Computed properties of TaW2N3 (P-3m1)

This crystal was modelled from TaNb2N3 (P-3m1; itself made from NbN by substitution) by replacing Nb by W.

VASP relaxed the cell in PBEsol, with PBE PAW potentials (N, Ta_pv, W_sv), a 520 eV cutoff, Gaussian smearing of 0.1 eV. A copy was also relaxed with the machine-learned potential SevenNet-l3i5.

Computing times, on virtual CPUs of a shared server
Method | k-points | Work | Runs | Total CPU time
PBEsol (VASP) | 15×15×5 | 5 cells of 6 atoms, relaxed | 37 | 84 min
r2SCAN (VASP) | 15×15×5 | 2 cells of 6 atoms, fixed geometry | 7 | 13 min
SevenNet-l3i5 | n/a | 5 cells of 6 atoms, relaxed, some with phonons and elastic constants | 88 | 2 min
This crystal was computed as one of a series. A total includes any relaxation, mostly from another method's geometry, and further runs for band edges, spin states, other properties or references, whose cells and meshes can differ.

The cell's proportions changed by 27% as it relaxed. A machine-learned potential finds that this structure, once disturbed, distorts and gains at least 285 meV per atom. The density of states is a broadened average over interpolated bands, and can be 20% or more from the value at the Fermi level itself.

Property | Method and value
Formation energy (eV/atom) | PBEsol gives −0.364, SevenNet-l3i5 gives −0.263
Volume per atom (Å³) | PBEsol gives 10.17, SevenNet-l3i5 gives 10.17
Bulk modulus (GPa) | SevenNet-l3i5 gives 247
Density of states at E_F (states/eV per atom) | PBEsol gives 0.48

It has no band gap in PBEsol, and the states at the Fermi level are mainly W d and Ta d.

At 0 K, SevenNet-l3i5 finds it unstable, with imaginary vibration at the zone centre (down to 122i cm⁻¹).

The crystal is trigonal (P-3m1). Its primitive cell in extended XYZ format, in Å:
6
Lattice="2.8335 0 0 -1.4168 2.4539 0 0 0 8.7734" pbc="T T T"
N 0 1.636 7.278
N 0 0 4.387
N 1.417 0.818 1.495
W 1.417 0.818 5.863
W 0 1.636 2.911
Ta 0 0 0